Crystal record: ScZrNi2 (Amm2)

The starting structure is a calculated one from the Alexandria database (agm003192846).

Structure relaxed by r2SCAN in our DFT code. Relaxed separately: PBEsol (our DFT code).

Computing times, on virtual CPUs of a shared AMD EPYC server
Method | k-points | One run
r2SCAN (our DFT code) | 9×12×12 | 59 s on 1 CPU
r2SCAN (VASP) | 9×12×12 | not given
PBEsol (our DFT code) | 9×12×12 | 46 s on 1 CPU
revTPSS (VASP) | 9×12×12 | not given
HSE06 (our DFT code) | 7×10×10 | 65 s on 4 CPUs
HSEsol+SOC (our DFT code) | 7×10×10 | 2.5 min on 16 CPUs
One run is the wall time to compute the 4-atom cell from scratch, at fixed geometry with those k-points, plus any analysis of its bands, orbitals and charges, which differs between methods.

The properties listed below are for a state with no moment on Ni. The plasma energy is the unscreened one, from the bands' slopes on the Fermi surface, which was sampled on a fine grid of its own, and not on the k-mesh. It is not the plasmon's energy, which is shifted by transitions between bands. Among metals that have been measured, Drude fits to optical data mostly come within 10% of such values for simple and noble metals. They are up to about 40% lower for transition metals and their compounds, and lower still for strongly correlated ones. The mean over directions is a root mean square. The product ρλ of resistivity and mean free path follows from the Fermi surface alone, which was sampled on a fine grid of its own, and not on the k-mesh. It assumes one mean free path λ for all electrons, and gives neither ρ nor λ by itself. The smaller it is, the less resistivity a thin film's or wire's surfaces add. As a guide to real films it is rough: among metals that have been measured, fits to resistivity against thickness match it for some, and are larger for most, at times tenfold. The mean over directions is a harmonic one.

data_ScZrNi2
_symmetry_space_group_name_H-M 'Amm2'
_symmetry_Int_Tables_number 38
_cell_length_a 4.177
_cell_length_b 3.306
_cell_length_c 9.494
_cell_angle_alpha 90
_cell_angle_beta 90
_cell_angle_gamma 90
loop_
_atom_site_label
_atom_site_fract_x
_atom_site_fract_y
_atom_site_fract_z
Sc1 0 0 0.0006
Ni1 0 0 0.721
Ni2 0.5 0 0.5612
Zr1 0.5 0 0.2796

Property | r2SCAN | PBEsol
Formation energy (eV/atom) | −0.459 | −0.479
Volume per atom (Å³) | 16.39 | 15.99
Drude plasma energy (mean over directions), in eV | 3.85 | 3.78
Resistivity times mean free path, ρλ (mean over directions), in 10⁻¹⁶ Ω m² | 13.5 | 13.2

It has no band gap in r2SCAN, and the states at the Fermi level are mainly Zr d, Sc d and Ni d. It has none in HSE06 or HSEsol+SOC either.

At 0 K, the machine-learned potential SevenNet-l3i5 finds a vibration that is very soft or unstable.